Relaxed structures: MgZn

Hydrostatic pressure was applied to MgZn. The atoms and the lattice relaxed at each pressure.

MgZn (Pm-3m), unstable to distortion according to a learned potential, relaxed in PBEsol (VASP):
{"group": "Pm-3m", "cell": {"a": 3.256}, "sites": [["Mg", "1a", 0, 0, 0], ["Zn", "1b", 0.5, 0.5, 0.5]]}

MgZn (Pm-3m), unstable to distortion according to a learned potential, relaxed in AM05 (ABINIT):
{"group": "Pm-3m", "cell": {"a": 3.262}, "sites": [["Mg", "1a", 0, 0, 0], ["Zn", "1b", 0.5, 0.5, 0.5]]}

MgZn (Pm-3m), at 2.5 GPa, relaxed in PBEsol (VASP):
{"group": "Pm-3m", "cell": {"a": 3.211}, "sites": [["Mg", "1a", 0, 0, 0], ["Zn", "1b", 0.5, 0.5, 0.5]]}

MgZn (Pm-3m), at 2.5 GPa, relaxed in AM05 (ABINIT):
{"group": "Pm-3m", "cell": {"a": 3.217}, "sites": [["Mg", "1a", 0, 0, 0], ["Zn", "1b", 0.5, 0.5, 0.5]]}

MgZn (Pm-3m), at 2.5 GPa, relaxed in r2SCAN (VASP):
{"group": "Pm-3m", "cell": {"a": 3.214}, "sites": [["Mg", "1a", 0, 0, 0], ["Zn", "1b", 0.5, 0.5, 0.5]]}

MgZn (Pm-3m), at 2.5 GPa, relaxed in LDA (SIESTA):
{"group": "Pm-3m", "cell": {"a": 3.153}, "sites": [["Mg", "1a", 0, 0, 0], ["Zn", "1b", 0.5, 0.5, 0.5]]}

MgZn (Pm-3m), at 5 GPa, relaxed in PBEsol (VASP):
{"group": "Pm-3m", "cell": {"a": 3.175}, "sites": [["Mg", "1a", 0, 0, 0], ["Zn", "1b", 0.5, 0.5, 0.5]]}

MgZn (Pm-3m), at 5 GPa, relaxed in AM05 (ABINIT):
{"group": "Pm-3m", "cell": {"a": 3.179}, "sites": [["Mg", "1a", 0, 0, 0], ["Zn", "1b", 0.5, 0.5, 0.5]]}

MgZn (Pm-3m), at 7.5 GPa, relaxed in PBEsol (VASP):
{"group": "Pm-3m", "cell": {"a": 3.143}, "sites": [["Mg", "1a", 0, 0, 0], ["Zn", "1b", 0.5, 0.5, 0.5]]}

MgZn (Pm-3m), at 7.5 GPa, relaxed in AM05 (ABINIT):
{"group": "Pm-3m", "cell": {"a": 3.146}, "sites": [["Mg", "1a", 0, 0, 0], ["Zn", "1b", 0.5, 0.5, 0.5]]}

MgZn (Pm-3m), at 7.5 GPa, relaxed in r2SCAN (VASP):
{"group": "Pm-3m", "cell": {"a": 3.146}, "sites": [["Mg", "1a", 0, 0, 0], ["Zn", "1b", 0.5, 0.5, 0.5]]}

MgZn (Pm-3m), at 7.5 GPa, relaxed in LDA (SIESTA):
{"group": "Pm-3m", "cell": {"a": 3.09}, "sites": [["Mg", "1a", 0, 0, 0], ["Zn", "1b", 0.5, 0.5, 0.5]]}
